Relaxed structures: GeSe

Biaxial strain was applied to GeSe in the (100) plane. Positive strain is tensile. The atoms and the rest of the lattice relaxed, so that the only stress is the imposed one.

GeSe (Pnma), -2% biaxial strain in the (100) plane, relaxed in rVV10:
{"group": "Pnma", "cell": {"a": 11.41, "b": 3.872, "c": 4.395}, "sites": [["Ge", "4c", 0.1288, 0.25, 0.1225], ["Se", "4c", 0.1445, 0.75, 0.5217]]}

GeSe (Pnma), -1% biaxial strain in the (100) plane, relaxed in rVV10:
{"group": "Pnma", "cell": {"a": 11.36, "b": 3.912, "c": 4.44}, "sites": [["Ge", "4c", 0.1285, 0.25, 0.1221], ["Se", "4c", 0.1447, 0.75, 0.5157]]}

GeSe (Pnma), +1% biaxial strain in the (100) plane, relaxed in rVV10:
{"group": "Pnma", "cell": {"a": 11.249, "b": 3.991, "c": 4.53}, "sites": [["Ge", "4c", 0.1275, 0.25, 0.1222], ["Se", "4c", 0.1452, 0.75, 0.5045]]}

GeSe (Pnma), +2% biaxial strain in the (100) plane, relaxed in rVV10:
{"group": "Pnma", "cell": {"a": 11.19, "b": 4.03, "c": 4.575}, "sites": [["Ge", "4c", 0.1269, 0.25, 0.1231], ["Se", "4c", 0.1455, 0.75, 0.4995]]}

GeSe (Pnma), +2% biaxial strain in the (100) plane, other dimensions held, relaxed in rVV10:
{"group": "Pnma", "cell": {"a": 11.307, "b": 4.03, "c": 4.575}, "sites": [["Ge", "4c", 0.1286, 0.25, 0.1252], ["Se", "4c", 0.1458, 0.75, 0.5027]]}
